Relaxed structures: C11H12FIN4O3

Hydrostatic pressure was applied to C11H12FIN4O3. The atoms and the lattice relaxed at each pressure.

C11H12FIN4O3 (P1), relaxed in rVV10 (VASP) (doubtful: two programs disagree under rVV10):
32
Lattice="1.7178 0.2115 5.1753 6.7979 0.0038 0.0039 0.9233 8.8737 1.23" pbc="T T T"
H 0.583 0.203 0.242
H 4.491 0.551 0.664
C 3.404 8.101 1.226
I 5.193 3.235 1.573
H 1.466 7.309 1.755
H 0.826 1.951 1.969
H 3.67 8.221 2.291
N 1.657 2.017 2.549
H 2.136 1.152 2.8
C 6.352 4.446 2.828
H 6.62 0.227 2.967
C 1.818 3.13 3.306
C 7.693 4.211 3.291
H 4.969 6.131 3.296
F 5.799 8.465 3.317
C 5.922 5.628 3.38
H 4.228 1.256 3.892
N 2.908 3.198 4.113
C 8.032 5.306 4.117
N 6.95 6.165 4.17
C 4.922 0.533 4.336
C 6.612 8.621 4.505
C 3.155 4.342 4.77
N 2.392 5.453 4.791
H 2.993 7.152 4.826
O 3.15 8.138 4.933
O 5.86 1.309 5.104
C 6.802 7.239 5.123
H 4.079 4.38 5.351
H 7.709 7.243 5.749
O 5.621 7.018 5.929
C 3.6 8.315 6.287

C11H12FIN4O3 (P1), at 0.5 GPa, relaxed in r2SCAN+D3(BJ) (our DFT code):
32
Lattice="1.7073 0.2066 5.1549 6.7425 -0.0059 0.0078 0.904 8.8338 1.222" pbc="T T T"
H 0.586 0.201 0.219
H 4.441 0.529 0.621
C 3.363 8.049 1.191
I 5.168 3.21 1.59
H 1.437 7.28 1.727
H 0.849 1.959 1.975
H 3.634 8.165 2.248
N 1.668 2.027 2.558
H 2.147 1.172 2.806
C 6.3 4.413 2.833
H 6.574 0.195 2.944
C 1.814 3.127 3.317
C 7.633 4.186 3.299
H 4.918 6.084 3.296
F 5.749 8.402 3.31
C 5.867 5.588 3.379
H 4.192 1.22 3.848
N 2.884 3.198 4.129
C 7.959 5.275 4.121
N 6.884 6.123 4.163
C 4.885 0.512 4.297
C 6.546 8.56 4.463
C 3.116 4.333 4.782
N 2.357 5.433 4.798
H 2.958 7.122 4.807
O 3.122 8.093 4.905
O 5.799 1.278 5.058
C 6.725 7.195 5.101
H 4.027 4.373 5.37
H 7.619 7.203 5.734
O 5.548 6.985 5.868
C 3.559 8.271 6.238

C11H12FIN4O3 (P1), at 0.5 GPa, relaxed in rVV10 (our DFT code):
32
Lattice="1.7186 0.2239 5.1319 6.7592 -0.0008 0.0169 0.9145 8.8682 1.2434" pbc="T T T"
H 0.567 0.211 0.241
H 4.474 0.566 0.647
C 3.378 8.1 1.248
I 5.15 3.239 1.577
H 1.439 7.313 1.778
H 0.829 1.971 1.93
H 3.643 8.228 2.313
N 1.657 2.027 2.518
H 2.117 1.152 2.779
C 6.314 4.448 2.827
H 6.609 0.222 2.938
C 1.814 3.133 3.288
C 7.656 4.212 3.285
H 4.931 6.128 3.304
F 5.786 8.451 3.3
C 5.886 5.627 3.383
H 4.205 1.256 3.838
N 2.896 3.189 4.106
C 7.998 5.305 4.11
N 6.917 6.163 4.167
C 4.904 0.543 4.292
C 6.587 8.616 4.484
C 3.147 4.333 4.761
N 2.396 5.451 4.774
H 2.994 7.157 4.806
O 3.133 8.143 4.912
O 5.833 1.332 5.048
C 6.772 7.24 5.118
H 4.066 4.362 5.351
H 7.678 7.244 5.745
O 5.593 7.029 5.921
C 3.576 8.328 6.263

C11H12FIN4O3 (P1), at 1 GPa, relaxed in r2SCAN+D3(BJ) (our DFT code) (doubtful: two programs disagree under rVV10):
32
Lattice="1.7091 0.2336 5.0628 6.6976 -0.0104 0.0246 0.8952 8.8113 1.2494" pbc="T T T"
H 0.553 0.193 0.236
H 4.411 0.576 0.614
C 3.329 8.027 1.245
I 5.112 3.213 1.584
H 1.399 7.249 1.772
H 0.86 1.98 1.903
H 3.602 8.152 2.3
N 1.663 2.032 2.509
H 2.137 1.173 2.751
C 6.258 4.416 2.811
H 6.566 0.216 2.901
C 1.813 3.13 3.268
C 7.596 4.189 3.263
H 4.882 6.086 3.285
F 5.753 8.388 3.265
C 5.832 5.59 3.359
H 4.146 1.217 3.747
N 2.876 3.191 4.091
C 7.929 5.277 4.083
N 6.855 6.125 4.135
C 4.85 0.535 4.217
C 6.526 8.557 4.433
C 3.12 4.327 4.737
N 2.374 5.435 4.74
H 2.951 7.113 4.76
O 3.102 8.088 4.858
O 5.733 1.342 4.971
C 6.699 7.194 5.076
H 4.028 4.361 5.328
H 7.589 7.197 5.714
O 5.519 6.987 5.839
C 3.528 8.269 6.195

C11H12FIN4O3 (P1), at 1 GPa, relaxed in rVV10 (our DFT code) (doubtful: two programs disagree under rVV10):
32
Lattice="1.7185 0.2481 5.0496 6.7149 -0.0031 0.0306 0.9083 8.8473 1.267" pbc="T T T"
H 0.539 0.207 0.254
H 4.449 0.605 0.634
C 1.829 8.08 1.173
C 3.348 8.082 1.293
I 5.097 3.242 1.574
H 1.41 7.289 1.818
H 0.839 1.988 1.866
H 3.615 8.22 2.355
N 1.651 2.029 2.478
H 2.102 1.149 2.735
C 6.271 4.451 2.808
H 6.598 0.241 2.896
C 1.811 3.133 3.248
C 7.617 4.216 3.253
H 4.893 6.131 3.294
F 5.785 8.438 3.256
C 5.849 5.631 3.366
H 4.163 1.256 3.747
N 2.884 3.18 4.077
C 7.966 5.307 4.075
N 6.887 6.166 4.141
C 4.87 0.565 4.218
C 6.566 8.614 4.453
C 3.148 4.326 4.723
N 2.41 5.452 4.723
H 2.989 7.148 4.762
O 3.118 8.138 4.868
O 5.774 1.387 4.965
C 6.745 7.241 5.093
H 4.064 4.35 5.316
H 7.65 7.242 5.722
O 5.563 7.034 5.891

C11H12FIN4O3 (P1), at 2 GPa, relaxed in r2SCAN+D3(BJ) (our DFT code):
32
Lattice="1.7091 0.2627 4.9641 6.6043 -0.0267 0.0553 0.8679 8.7485 1.2855" pbc="T T T"
H 0.5 0.206 0.251
H 4.379 0.59 0.608
C 1.742 7.982 1.195
C 3.249 7.97 1.323
I 5.021 3.178 1.581
H 0.88 1.986 1.825
H 1.313 7.201 1.832
H 3.521 8.105 2.375
N 1.668 2.023 2.451
H 2.13 1.156 2.693
H 6.508 0.226 2.835
C 6.171 4.384 2.795
C 1.814 3.115 3.218
C 7.512 4.163 3.235
F 5.67 8.319 3.244
H 4.791 6.043 3.283
C 5.743 5.552 3.351
H 4.083 1.23 3.669
C 4.793 0.558 4.144
N 2.864 3.166 4.058
C 7.845 5.247 4.057
N 6.768 6.087 4.123
C 6.442 8.508 4.409
C 3.116 4.304 4.698
N 2.381 5.419 4.687
H 2.927 7.076 4.715
O 3.049 8.058 4.815
O 5.676 1.382 4.877
C 6.616 7.154 5.064
H 4.017 4.332 5.299
H 7.506 7.157 5.7
O 5.435 6.953 5.828

C11H12FIN4O3 (P1), at 2 GPa, relaxed in rVV10 (our DFT code):
32
Lattice="1.7213 0.2709 4.9758 6.6212 -0.0314 0.066 0.866 8.784 1.3038" pbc="T T T"
H 0.492 0.225 0.265
H 4.435 0.581 0.627
C 1.737 8.028 1.234
C 3.252 8.016 1.37
I 5.014 3.184 1.583
H 0.863 1.987 1.811
H 1.299 7.244 1.875
N 1.666 2.024 2.436
H 3.518 8.158 2.43
H 2.121 1.144 2.686
H 6.53 0.23 2.836
C 6.179 4.4 2.808
C 1.814 3.121 3.216
C 7.527 4.174 3.248
H 4.792 6.069 3.295
F 5.665 8.353 3.265
C 5.749 5.574 3.37
H 4.116 1.268 3.71
N 2.876 3.167 4.058
C 7.868 5.263 4.074
N 6.783 6.111 4.148
C 4.822 0.573 4.174
C 6.46 8.547 4.448
C 3.137 4.313 4.704
N 2.4 5.439 4.693
H 2.947 7.112 4.743
O 5.743 1.393 4.901
O 3.05 8.107 4.85
C 6.641 7.184 5.1
H 4.046 4.337 5.307
H 7.545 7.186 5.727
O 5.461 6.983 5.902
